Relaxed structures: Cu3AsS4

In Cu3AsS4, one S atom in 16 (site 2 of 3) was replaced by Br, Te or I. All runs used one cell of 32 atoms, in which the atoms and the lattice relaxed.

Cu3AsS4 (Pmn21), relaxed in HSEsol+SOC:
{"group": "Pmn2_1", "cell": {"a": 7.328, "b": 6.369, "c": 6.087}, "sites": [["As", "2a", 0, 0.1715, 0.5008], ["Cu", "2a", 0, 0.8453, 0.9999], ["Cu", "4b", 0.2482, 0.6733, 0.4929], ["S", "2a", 0, 0.1767, 0.1397], ["S", "2a", 0, 0.8489, 0.6254], ["S", "4b", 0.2452, 0.3357, 0.6207]]}

Br substituting for S (site 2 of 3) in Cu3AsS4 (Pmn21), 1 in 16, relaxed in r2SCAN:
32
Lattice="0 -6.3998 -6.2673 0 6.4269 -6.2958 7.3585 0.0136 -6.2816" pbc="T T T"
S 5.548 2.163 -14.731
Cu 5.222 -4.12 -12.826
As 3.657 -1.042 -12.547
Cu 5.504 2.143 -12.453
S 5.455 -2.159 -11.729
S 1.82 -2.099 -11.722
S 3.637 1.05 -11.71
S 5.539 4.315 -11.736
Cu 3.79 -5.371 -9.399
Cu 5.467 -2.21 -9.432
Cu 1.798 -1.977 -9.422
Cu 3.569 1.042 -9.414
As 0 1.079 -9.386
Cu 1.891 4.204 -9.446
Cu 5.56 4.436 -9.436
S 1.934 -4.167 -8.796
S 5.424 2.246 -8.811
S 3.693 -1.073 -8.557
S 3.665 5.341 -8.571
S 0 -0.987 -8.418
S 1.811 2.15 -8.45
Cu 2.137 -4.133 -6.544
Cu 0 5.105 -6.521
As 3.701 -1.056 -6.266
Cu 1.855 2.13 -6.171
Br 0 -5.259 -6.129
Cu 0 -1.061 -6.146
S 1.903 -2.172 -5.448
S 3.722 1.036 -5.428
S 0 1.093 -5.344
As 0 1.092 -3.08
S 0 -1.139 -2.496

Br substituting for S (site 2 of 3) in Cu3AsS4 (Pmn21), 1 in 16, relaxed in PBEsol:
32
Lattice="0 -6.3566 -6.2069 0 6.3748 -6.2262 7.3087 0.0091 -6.2166" pbc="T T T"
S 5.497 2.142 -14.575
Cu 5.189 -4.09 -12.683
As 3.633 -1.045 -12.426
Cu 5.472 2.11 -12.316
S 5.449 -2.155 -11.601
S 1.791 -2.114 -11.591
S 3.615 1.058 -11.581
S 5.518 4.252 -11.601
Cu 3.765 -5.332 -9.308
Cu 5.427 -2.201 -9.337
Cu 1.784 -1.965 -9.326
Cu 3.544 1.034 -9.317
As 0 1.074 -9.321
Cu 1.881 4.165 -9.346
Cu 5.524 4.401 -9.336
S 1.951 -4.122 -8.696
S 5.358 2.243 -8.705
S 3.669 -1.065 -8.514
S 3.639 5.301 -8.523
S 1.811 2.133 -8.359
S 0 -0.995 -8.339
Cu 2.12 -4.099 -6.467
Cu 0 5.047 -6.444
As 3.675 -1.054 -6.209
Br 0 -5.242 -6.092
Cu 0 -1.047 -6.085
Cu 1.837 2.101 -6.1
S 1.86 -2.164 -5.385
S 3.694 1.049 -5.364
S 0 1.077 -5.291
As 0 1.079 -3.005
S 0 -1.176 -2.46

Br substituting for S (site 2 of 3) in Cu3AsS4 (Pmn21), 1 in 16, relaxed in r2SCAN+rVV10:
32
Lattice="0 -6.3657 -6.2423 0 6.3953 -6.2734 7.3191 0.0148 -6.2578" pbc="T T T"
S 5.518 2.155 -14.671
Cu 5.19 -4.093 -12.783
As 3.639 -1.034 -12.498
Cu 5.473 2.133 -12.405
S 1.806 -2.086 -11.674
S 5.431 -2.149 -11.68
S 3.614 1.051 -11.661
S 5.513 4.295 -11.689
Cu 3.773 -5.345 -9.365
Cu 5.434 -2.201 -9.4
Cu 1.787 -1.959 -9.391
Cu 3.546 1.036 -9.381
As 0 1.074 -9.36
Cu 1.885 4.18 -9.415
Cu 5.532 4.421 -9.407
S 1.93 -4.14 -8.764
S 5.389 2.241 -8.78
S 3.676 -1.065 -8.523
S 3.644 5.315 -8.538
S 0 -0.983 -8.381
S 1.802 2.14 -8.414
Cu 2.129 -4.108 -6.525
Cu 0 5.08 -6.502
As 3.68 -1.049 -6.24
Br 0 -5.23 -6.109
Cu 0 -1.054 -6.121
Cu 1.846 2.119 -6.147
S 1.888 -2.164 -5.422
S 3.705 1.037 -5.403
S 0 1.088 -5.322
As 0 1.087 -3.063
S 0 -1.138 -2.486

Te substituting for S (site 2 of 3) in Cu3AsS4 (Pmn21), 1 in 16, relaxed in r2SCAN:
32
Lattice="0 -6.4528 -6.192 0 6.4543 -6.1934 7.4339 0.0007 -6.1927" pbc="T T T"
S 5.575 2.182 -14.647
Cu 5.335 -4.23 -12.544
As 3.699 -1.069 -12.378
Cu 5.596 2.125 -12.383
S 1.878 -2.194 -11.592
S 5.517 -2.164 -11.625
S 3.761 1.024 -11.574
S 5.556 4.26 -11.593
Cu 3.751 -5.429 -9.281
Cu 5.544 -2.153 -9.334
Cu 1.838 -2.077 -9.313
Cu 3.683 1.025 -9.282
Cu 1.89 4.3 -9.335
Cu 5.596 4.377 -9.314
As 0 1.095 -9.156
S 1.891 -4.252 -8.598
S 5.543 2.202 -8.598
S 3.718 -1.113 -8.452
S 1.859 2.182 -8.454
S 3.716 5.341 -8.453
S 0 -1.028 -8.424
Cu 2.099 -4.23 -6.351
Cu 0 5.191 -6.313
As 3.735 -1.07 -6.186
Cu 1.838 2.125 -6.19
Cu 0 -1.05 -6.143
Te 0 -5.306 -5.506
S 1.917 -2.165 -5.433
S 3.673 1.023 -5.382
S 0 1.096 -5.335
As 0 1.087 -3.085
S 0 -1.073 -2.397

Te substituting for S (site 2 of 3) in Cu3AsS4 (Pmn21), 1 in 16, relaxed in PBEsol:
32
Lattice="0 -6.403 -6.1467 0 6.4003 -6.1439 7.3871 -0.0013 -6.1453" pbc="T T T"
S 5.509 2.173 -14.53
Cu 5.293 -4.194 -12.449
As 3.675 -1.06 -12.287
Cu 5.562 2.1 -12.286
S 1.843 -2.193 -11.491
S 5.511 -2.161 -11.529
S 3.738 1.047 -11.471
S 5.544 4.209 -11.49
Cu 5.512 -2.136 -9.264
Cu 1.875 4.266 -9.263
Cu 3.734 -5.387 -9.211
Cu 1.825 -2.059 -9.238
Cu 3.653 1.015 -9.209
Cu 5.562 4.343 -9.237
As 0 1.082 -9.077
S 1.921 -4.204 -8.528
S 5.466 2.198 -8.526
S 0 -1.063 -8.354
S 3.696 -1.104 -8.428
S 1.878 2.174 -8.385
S 3.691 5.298 -8.426
Cu 2.094 -4.193 -6.303
Cu 0 5.133 -6.261
As 3.712 -1.058 -6.142
Cu 0 -1.05 -6.095
Cu 1.825 2.102 -6.141
Te 0 -5.268 -5.491
S 1.876 -2.16 -5.383
S 3.649 1.048 -5.326
S 0 1.078 -5.325
As 0 1.076 -3.049
S 0 -1.11 -2.37

Te substituting for S (site 2 of 3) in Cu3AsS4 (Pmn21), 1 in 16, relaxed in r2SCAN+rVV10:
32
Lattice="0 -6.4225 -6.1711 0 6.4232 -6.1719 7.3948 0.0004 -6.1715" pbc="T T T"
S 5.542 2.175 -14.595
Cu 5.302 -4.212 -12.506
As 3.679 -1.064 -12.335
Cu 5.566 2.113 -12.343
S 5.492 -2.159 -11.584
S 5.529 4.236 -11.55
S 1.866 -2.187 -11.55
S 3.742 1.021 -11.529
Cu 1.825 -2.062 -9.285
Cu 5.514 -2.142 -9.307
Cu 1.88 4.281 -9.308
Cu 5.57 4.36 -9.285
Cu 3.733 -5.404 -9.249
Cu 3.662 1.018 -9.25
As 0 1.09 -9.125
S 1.883 -4.228 -8.569
S 5.512 2.195 -8.57
S 3.699 -1.108 -8.424
S 0 -1.026 -8.389
S 1.853 2.175 -8.424
S 3.696 5.315 -8.424
Cu 2.093 -4.213 -6.334
Cu 0 5.164 -6.294
As 3.715 -1.064 -6.164
Cu 1.829 2.113 -6.172
Cu 0 -1.048 -6.119
Te 0 -5.281 -5.489
S 1.902 -2.159 -5.413
S 3.652 1.02 -5.357
S 0 1.089 -5.318
As 0 1.082 -3.073
S 0 -1.071 -2.387

Te substituting for S (site 2 of 3) in Cu3AsS4 (Pmn21), 1 in 16, relaxed in HSEsol+SOC:
32
Lattice="0 -6.4007 -6.1511 0 6.4117 -6.1625 7.3792 0.0055 -6.1568" pbc="T T T"
S 5.565 2.165 -14.566
Cu 5.282 -4.205 -12.488
As 3.674 -1.068 -12.301
Cu 5.534 2.109 -12.307
S 5.453 -2.14 -11.57
S 1.894 -2.144 -11.542
S 3.723 0.975 -11.511
S 5.485 4.262 -11.548
Cu 5.512 -2.126 -9.284
Cu 1.815 -2.033 -9.263
Cu 1.867 4.28 -9.29
Cu 5.564 4.373 -9.269
Cu 3.731 -5.416 -9.213
Cu 3.648 0.99 -9.218
As 0 1.104 -9.107
S 1.832 -4.231 -8.572
S 5.547 2.175 -8.578
S 3.696 -1.122 -8.353
S 0 -0.967 -8.373
S 1.814 2.16 -8.409
S 3.683 5.284 -8.359
Cu 2.097 -4.21 -6.331
Cu 0 5.209 -6.279
As 3.705 -1.074 -6.144
Cu 0 -1.014 -6.091
Cu 1.846 2.104 -6.15
Te 0 -5.225 -5.449
S 1.927 -2.145 -5.413
S 3.657 0.969 -5.354
S 0 1.118 -5.272
As 0 1.092 -3.076
S 0 -1.006 -2.392

I substituting for S (site 2 of 3) in Cu3AsS4 (Pmn21), 1 in 16, relaxed in r2SCAN:
32
Lattice="0 -6.4478 -6.2458 0 6.4741 -6.2734 7.4221 0.0132 -6.2596" pbc="T T T"
S 5.59 2.173 -14.673
Cu 5.152 -4.108 -12.813
As 3.675 -1.042 -12.517
Cu 5.582 2.144 -12.382
S 1.847 -2.134 -11.685
S 5.474 -2.15 -11.713
S 3.7 1.049 -11.67
S 5.575 4.327 -11.699
Cu 3.828 -5.406 -9.36
Cu 5.506 -2.244 -9.405
Cu 1.817 -1.977 -9.382
Cu 3.594 1.055 -9.374
Cu 1.916 4.217 -9.419
Cu 5.605 4.483 -9.396
As 0 1.09 -9.302
S 2.006 -4.164 -8.797
S 5.416 2.297 -8.811
S 3.688 5.388 -8.561
S 3.734 -1.073 -8.547
S 0 -1.002 -8.39
S 1.832 2.16 -8.414
Cu 2.27 -4.121 -6.554
Cu 0 5.024 -6.539
As 3.747 -1.055 -6.257
I 0 -5.292 -6.102
Cu 0 -1.042 -6.101
Cu 1.84 2.13 -6.122
S 1.948 -2.163 -5.453
S 3.722 1.036 -5.41
S 0 1.097 -5.262
As 0 1.097 -2.955
S 0 -1.216 -2.532

I substituting for S (site 2 of 3) in Cu3AsS4 (Pmn21), 1 in 16, relaxed in PBEsol:
32
Lattice="0 -6.3971 -6.1887 0 6.4163 -6.2089 7.3676 0.0096 -6.1988" pbc="T T T"
S 5.532 2.154 -14.525
Cu 5.123 -4.072 -12.68
As 3.648 -1.042 -12.405
Cu 5.545 2.112 -12.256
S 1.816 -2.143 -11.559
S 5.467 -2.143 -11.591
S 5.552 4.264 -11.569
S 3.674 1.062 -11.549
Cu 3.803 -5.363 -9.279
Cu 5.459 -2.23 -9.319
Cu 1.799 -1.96 -9.292
Cu 3.565 1.044 -9.289
Cu 1.909 4.176 -9.329
Cu 5.569 4.447 -9.302
As 0 1.087 -9.235
S 2.014 -4.119 -8.705
S 5.354 2.288 -8.715
S 3.706 -1.065 -8.511
S 3.662 5.341 -8.521
S 0 -1.011 -8.312
S 1.835 2.144 -8.326
Cu 2.244 -4.081 -6.481
Cu 0 4.967 -6.466
As 3.72 -1.051 -6.206
I 0 -5.269 -6.055
Cu 1.822 2.103 -6.057
Cu 0 -1.034 -6.044
S 1.9 -2.153 -5.392
S 3.693 1.053 -5.35
S 0 1.078 -5.218
As 0 1.083 -2.889
S 0 -1.244 -2.498

I substituting for S (site 2 of 3) in Cu3AsS4 (Pmn21), 1 in 16, relaxed in r2SCAN+rVV10:
32
Lattice="0 -6.4109 -6.2197 0 6.4424 -6.2527 7.379 0.0158 -6.2362" pbc="T T T"
S 5.559 2.166 -14.611
Cu 5.114 -4.077 -12.774
As 3.653 -1.031 -12.469
Cu 5.551 2.133 -12.332
S 5.448 -2.138 -11.663
S 5.546 4.309 -11.652
S 1.833 -2.117 -11.636
S 3.674 1.054 -11.621
Cu 5.466 -2.238 -9.373
Cu 1.913 4.188 -9.39
Cu 5.575 4.476 -9.366
Cu 3.813 -5.376 -9.327
Cu 1.804 -1.95 -9.349
As 0 1.088 -9.281
Cu 3.566 1.051 -9.343
S 2.003 -4.129 -8.769
S 5.376 2.298 -8.785
S 3.717 -1.061 -8.515
S 3.663 5.365 -8.531
S 1.82 2.15 -8.375
S 0 -0.992 -8.35
Cu 2.265 -4.093 -6.538
Cu 0 4.991 -6.527
As 3.726 -1.047 -6.233
I 0 -5.265 -6.097
Cu 0 -1.031 -6.072
Cu 1.828 2.118 -6.096
S 1.931 -2.154 -5.427
S 3.705 1.038 -5.385
S 0 1.092 -5.232
As 0 1.094 -2.924
S 0 -1.22 -2.527
